Relaxed structures: Hf2N

In Hf2N, every Hf atom was replaced by Ti or Zr. Each began in the structure of Hf2N, and the atoms and the lattice relaxed within its symmetry.

Hf2N (P-3m1), relaxed in TM (VASP):
{"group": "P-3m1", "cell": {"a": 3.21, "c": 5.139}, "sites": [["Hf", "2d", "1/3", "2/3", 0.247], ["N", "1a", 0, 0, 0]]}

Hf2N (P-3m1), relaxed in HSE12s (our DFT code):
{"group": "P-3m1", "cell": {"a": 3.233, "c": 5.158}, "sites": [["Hf", "2d", "1/3", "2/3", 0.2455], ["N", "1a", 0, 0, 0]]}

Ti2N (P-3m1), relaxed in TM (VASP):
{"group": "P-3m1", "cell": {"a": 2.989, "c": 4.781}, "sites": [["N", "1a", 0, 0, 0], ["Ti", "2d", "1/3", "2/3", 0.2473]]}

Ti2N (P-3m1), relaxed in HSE12s (our DFT code):
{"group": "P-3m1", "cell": {"a": 2.97, "c": 4.739}, "sites": [["N", "1a", 0, 0, 0], ["Ti", "2d", "1/3", "2/3", 0.2466]]}

Zr2N (P-3m1), relaxed in TM (VASP):
{"group": "P-3m1", "cell": {"a": 3.276, "c": 5.246}, "sites": [["N", "1a", 0, 0, 0], ["Zr", "2d", "1/3", "2/3", 0.2412]]}

Zr2N (P-3m1), relaxed in HSE12s (our DFT code):
{"group": "P-3m1", "cell": {"a": 3.283, "c": 5.222}, "sites": [["N", "1a", 0, 0, 0], ["Zr", "2d", "1/3", "2/3", 0.2373]]}

Ti2N (P-3m1), held on the lattice of Hf2N, relaxed in TM (VASP):
{"group": "P-3m1", "cell": {"a": 3.21, "c": 5.139}, "sites": [["N", "1a", 0, 0, 0], ["Ti", "2d", "1/3", "2/3", 0.2202]]}

Ti2N (P-3m1), held on the lattice of Hf2N, relaxed in HSE06 (our DFT code):
{"group": "P-3m1", "cell": {"a": 3.236, "c": 5.151}, "sites": [["N", "1a", 0, 0, 0], ["Ti", "2d", "1/3", "2/3", 0.2132]]}

Ti2N (P-3m1), held on the lattice of Hf2N, relaxed in HSE12s (our DFT code):
{"group": "P-3m1", "cell": {"a": 3.233, "c": 5.158}, "sites": [["N", "1a", 0, 0, 0], ["Ti", "2d", "1/3", "2/3", 0.213]]}
